Relaxed structures: TaWSe4

In TaWSe4, one W atom in 4 was replaced by Nb, Mo or In. All runs used one cell of 24 atoms, in which the atoms and the lattice relaxed.

Nb substituting for W in TaWSe4 (P-6m2), 1 in 4, relaxed in PBE+D3(BJ) (VASP):
{"group": "P-6m2", "cell": {"a": 6.741, "c": 12.663}, "sites": [["Nb", "1a", 0, 0, 0], ["Se", "2g", 0, 0, 0.3656], ["Se", "2i", "2/3", "1/3", 0.1294], ["Se", "6n", 0.1688, 0.3376, 0.1317], ["Se", "6n", 0.5, 0, 0.3656], ["Ta", "1f", "2/3", "1/3", 0.5], ["Ta", "3k", 0.1666, 0.3333, 0.5], ["W", "3j", 0.0024, 0.5012, 0]]}

Mo substituting for W in TaWSe4 (P-6m2), 1 in 4, relaxed in PBE+D3(BJ) (VASP):
{"group": "P-6m2", "cell": {"a": 6.707, "c": 12.684}, "sites": [["Mo", "1a", 0, 0, 0], ["Se", "2g", 0, 0, 0.3654], ["Se", "2i", "2/3", "1/3", 0.1303], ["Se", "6n", 0, 0.5, 0.3654], ["Se", "6n", 0.1666, 0.3332, 0.1306], ["Ta", "1f", "2/3", "1/3", 0.5], ["Ta", "3k", 0.1667, 0.3333, 0.5], ["W", "3j", 0.0012, 0.5006, 0]]}

In substituting for W in TaWSe4 (P-6m2), 1 in 4, relaxed in PBE+D3(BJ) (VASP):
{"group": "P-6m2", "cell": {"a": 6.853, "c": 12.596}, "sites": [["In", "1a", 0, 0, 0], ["Se", "2g", 0, 0, 0.3673], ["Se", "2i", "2/3", "1/3", 0.1277], ["Se", "6n", 0.1766, 0.3531, 0.1352], ["Se", "6n", 0.5004, 0.0008, 0.3663], ["Ta", "1f", "2/3", "1/3", 0.5], ["Ta", "3k", 0.1677, 0.3355, 0.5], ["W", "3j", 0.0067, 0.5034, 0]]}
